Relaxed structures: Ge3SiO8

One point defect at a time was put into Ge3SiO8: O vacancy (site 1 of 4); O vacancy (site 4 of 4); Ge interstitial. The perfect cell has 24 atoms. Its lattice was held, and the atoms relaxed.

A neutral O vacancy (site 1 of 4) in Ge3SiO8 (C2), 24-atom cell, relaxed in PBE (VASP):
23
Lattice="0 7.1961 0 -7.2049 0 0.006 3.5963 -3.5981 7.2001" pbc="T T T"
Si -3.583 5.733 0.053
O -4.735 6.846 0.404
O -1.396 3.111 0.488
O 0.382 1.358 1.248
O -3.443 4.74 1.356
Ge -5.765 0.058 1.764
Ge -2.38 3.43 1.922
O 0.43 5.884 2.208
O -4.839 0.631 3.139
O -1.441 4.028 3.3
Ge -3.4 1.637 3.426
Ge 0.004 4.965 3.652
O -2.116 0.443 3.793
O 1.287 3.803 4.022
O -3.737 2.328 5.034
O -0.323 -1.318 5.128
Ge -1.43 0.045 5.372
Ge 2.241 3.508 5.481
O -4.098 -2.21 5.867
O -0.392 1.365 5.876
O -2.52 -0.295 6.716
O 1.401 2.96 6.933
Si 3.506 -1.335 7.175

A neutral O vacancy (site 4 of 4) in Ge3SiO8 (C2), 24-atom cell, relaxed in PBE (VASP):
23
Lattice="0 7.1961 0 -7.2049 0 0.006 3.5963 -3.5981 7.2001" pbc="T T T"
Si -7.152 2.208 0.063
O -1.276 3.124 0.341
O -4.846 6.88 0.421
O -3.315 4.894 1.229
O 0.483 1.486 1.46
Ge -2.24 3.597 1.728
Ge -5.594 0.197 1.942
O -3.308 2.257 2.109
O 0.475 -1.128 2.28
O -1.344 4.033 3.186
Ge -3.799 1.215 3.453
Ge 0.042 5.033 3.625
O -2.43 0.146 3.893
O 1.43 3.994 3.969
O -4.031 2.081 4.994
O -0.281 -1.25 5.1
Ge -1.467 0.036 5.381
Ge 2.274 3.534 5.448
O -0.522 1.474 5.782
O -3.827 -2.405 5.999
O -2.362 -0.363 6.825
O 1.253 3.161 6.813
Si -0.067 2.259 7.154

A neutral Ge interstitial in Ge3SiO8 (C2), 24-atom cell, relaxed in PBE (VASP):
25
Lattice="0 7.1961 0 -7.2049 0 0.006 3.5963 -3.5981 7.2001" pbc="T T T"
O -1.271 3.021 0.194
O -4.951 6.903 0.344
Ge -1.101 4.757 0.745
O -3.218 4.853 1.036
O 0.226 1.241 1.394
Ge -5.814 0.017 1.833
O 0.779 5.609 2.213
O -3.345 2.435 2.395
O -1.344 4.23 2.804
Ge -3.34 4.259 2.894
O -4.993 0.296 3.343
Ge -3.586 1.301 3.679
Ge 0.055 4.876 3.653
O -2.286 0.117 3.964
O 1.198 3.587 4.04
O -0.156 -1.333 5.091
O -3.952 2.022 5.272
Ge -1.364 -0.092 5.456
Ge 2.228 3.451 5.473
O -0.587 1.457 5.763
O -3.826 -2.492 5.891
O 1.095 3.296 6.796
O -2.25 -0.611 6.883
Si -0.167 2.299 7.099
Si -3.598 -1.523 7.192
